Relaxed structures: LaPt4Ag

In LaPt4Ag, one Ag atom in 4 was replaced by Cd or Au. All runs used one cell of 24 atoms, in which the atoms and the lattice relaxed.

LaPt4Ag (F-43m), relaxed in r2SCAN-L (VASP):
{"group": "F-43m", "cell": {"a": 7.688}, "sites": [["Ag", "4c", 0.25, 0.25, 0.25], ["La", "4a", 0, 0, 0], ["Pt", "16e", 0.1244, 0.1244, 0.6244]]}

LaPt4Ag (F-43m), relaxed in r2SCAN+D3(BJ)-ATM+SOC (our DFT code):
{"group": "F-43m", "cell": {"a": 7.612}, "sites": [["Ag", "4c", 0.25, 0.25, 0.25], ["La", "4a", 0, 0, 0], ["Pt", "16e", 0.1243, 0.1243, 0.6243]]}

LaPt4Ag (F-43m), relaxed in BLYP (SIESTA):
{"group": "F-43m", "cell": {"a": 7.831}, "sites": [["Ag", "4c", 0.25, 0.25, 0.25], ["La", "4a", 0, 0, 0], ["Pt", "16e", 0.1243, 0.1243, 0.6243]]}

Cd substituting for Ag in LaPt4Ag (F-43m), 1 in 4, relaxed in r2SCAN (our DFT code):
{"group": "P-43m", "cell": {"a": 7.647}, "sites": [["Ag", "3d", 0, 0, 0.5], ["Cd", "1b", 0.5, 0.5, 0.5], ["La", "4e", 0.2469, 0.2469, 0.2469], ["Pt", "4e", 0.1259, 0.1259, 0.8741], ["Pt", "12i", 0.1265, 0.3746, 0.6254]]}

Cd substituting for Ag in LaPt4Ag (F-43m), 1 in 4, relaxed in PBEsol (our DFT code):
{"group": "P-43m", "cell": {"a": 7.583}, "sites": [["Ag", "3d", 0, 0, 0.5], ["Cd", "1b", 0.5, 0.5, 0.5], ["La", "4e", 0.2471, 0.2471, 0.2471], ["Pt", "4e", 0.1258, 0.1258, 0.8742], ["Pt", "12i", 0.1263, 0.3746, 0.6254]]}

Cd substituting for Ag in LaPt4Ag (F-43m), 1 in 4, relaxed in LDA (VASP):
{"group": "P-43m", "cell": {"a": 7.54}, "sites": [["Ag", "3d", 0, 0, 0.5], ["Cd", "1b", 0.5, 0.5, 0.5], ["La", "4e", 0.2471, 0.2471, 0.2471], ["Pt", "4e", 0.1257, 0.1257, 0.8743], ["Pt", "12i", 0.1261, 0.3745, 0.6255]]}

Cd substituting for Ag in LaPt4Ag (F-43m), 1 in 4, relaxed in r2SCAN-L (VASP):
{"group": "P-43m", "cell": {"a": 7.699}, "sites": [["Ag", "3d", 0, 0, 0.5], ["Cd", "1b", 0.5, 0.5, 0.5], ["La", "4e", 0.2469, 0.2469, 0.2469], ["Pt", "4e", 0.1258, 0.1258, 0.8742], ["Pt", "12i", 0.1264, 0.3747, 0.6253]]}

Cd substituting for Ag in LaPt4Ag (F-43m), 1 in 4, relaxed in r2SCAN+D3(BJ)-ATM+SOC (our DFT code):
{"group": "P-43m", "cell": {"a": 7.621}, "sites": [["Ag", "3d", 0, 0, 0.5], ["Cd", "1b", 0.5, 0.5, 0.5], ["La", "4e", 0.2468, 0.2468, 0.2468], ["Pt", "4e", 0.1258, 0.1258, 0.8742], ["Pt", "12i", 0.1268, 0.3748, 0.6252]]}

Cd substituting for Ag in LaPt4Ag (F-43m), 1 in 4, relaxed in HSE06 (our DFT code):
{"group": "P-43m", "cell": {"a": 7.632}, "sites": [["Ag", "3d", 0, 0, 0.5], ["Cd", "1b", 0.5, 0.5, 0.5], ["La", "4e", 0.247, 0.247, 0.247], ["Pt", "4e", 0.126, 0.126, 0.874], ["Pt", "12i", 0.1264, 0.3747, 0.6253]]}

Cd substituting for Ag in LaPt4Ag (F-43m), 1 in 4, relaxed in BLYP (SIESTA):
{"group": "P-43m", "cell": {"a": 7.84}, "sites": [["Ag", "3d", 0, 0, 0.5], ["Cd", "1b", 0.5, 0.5, 0.5], ["La", "4e", 0.2469, 0.2469, 0.2469], ["Pt", "4e", 0.1258, 0.1258, 0.8741], ["Pt", "12i", 0.1264, 0.3746, 0.6254]]}

Au substituting for Ag in LaPt4Ag (F-43m), 1 in 4, relaxed in r2SCAN (our DFT code):
{"group": "P-43m", "cell": {"a": 7.637}, "sites": [["Ag", "3d", 0, 0, 0.5], ["Au", "1b", 0.5, 0.5, 0.5], ["La", "4e", 0.2517, 0.2517, 0.2517], ["Pt", "4e", 0.125, 0.125, 0.875], ["Pt", "12i", 0.1251, 0.3737, 0.6263]]}

Au substituting for Ag in LaPt4Ag (F-43m), 1 in 4, relaxed in PBEsol (our DFT code):
{"group": "P-43m", "cell": {"a": 7.572}, "sites": [["Ag", "3d", 0, 0, 0.5], ["Au", "1b", 0.5, 0.5, 0.5], ["La", "4e", 0.2512, 0.2512, 0.2512], ["Pt", "4e", 0.1252, 0.1252, 0.8748], ["Pt", "12i", 0.1255, 0.3741, 0.6259]]}

Au substituting for Ag in LaPt4Ag (F-43m), 1 in 4, relaxed in LDA (VASP):
{"group": "P-43m", "cell": {"a": 7.529}, "sites": [["Ag", "3d", 0, 0, 0.5], ["Au", "1b", 0.5, 0.5, 0.5], ["La", "4e", 0.2511, 0.2511, 0.2511], ["Pt", "4e", 0.1251, 0.1251, 0.8749], ["Pt", "12i", 0.1255, 0.374, 0.626]]}

Au substituting for Ag in LaPt4Ag (F-43m), 1 in 4, relaxed in r2SCAN-L (VASP):
{"group": "P-43m", "cell": {"a": 7.689}, "sites": [["Ag", "3d", 0, 0, 0.5], ["Au", "1b", 0.5, 0.5, 0.5], ["La", "4e", 0.2521, 0.2521, 0.2521], ["Pt", "4e", 0.1249, 0.1249, 0.8751], ["Pt", "12i", 0.1248, 0.3736, 0.6264]]}

Au substituting for Ag in LaPt4Ag (F-43m), 1 in 4, relaxed in r2SCAN+D3(BJ)-ATM+SOC (our DFT code):
{"group": "P-43m", "cell": {"a": 7.611}, "sites": [["Ag", "3d", 0, 0, 0.5], ["Au", "1b", 0.5, 0.5, 0.5], ["La", "4e", 0.2514, 0.2514, 0.2514], ["Pt", "4e", 0.125, 0.125, 0.875], ["Pt", "12i", 0.1254, 0.3739, 0.6261]]}

Au substituting for Ag in LaPt4Ag (F-43m), 1 in 4, relaxed in HSE06 (our DFT code):
{"group": "P-43m", "cell": {"a": 7.621}, "sites": [["Ag", "3d", 0, 0, 0.5], ["Au", "1b", 0.5, 0.5, 0.5], ["La", "4e", 0.2514, 0.2514, 0.2514], ["Pt", "4e", 0.1252, 0.1252, 0.8749], ["Pt", "12i", 0.1255, 0.374, 0.626]]}

Au substituting for Ag in LaPt4Ag (F-43m), 1 in 4, relaxed in BLYP (SIESTA):
{"group": "P-43m", "cell": {"a": 7.831}, "sites": [["Ag", "3d", 0, 0, 0.5], ["Au", "1b", 0.5, 0.5, 0.5], ["La", "4e", 0.2524, 0.2524, 0.2524], ["Pt", "4e", 0.1249, 0.1249, 0.8751], ["Pt", "12i", 0.1245, 0.3733, 0.6267]]}
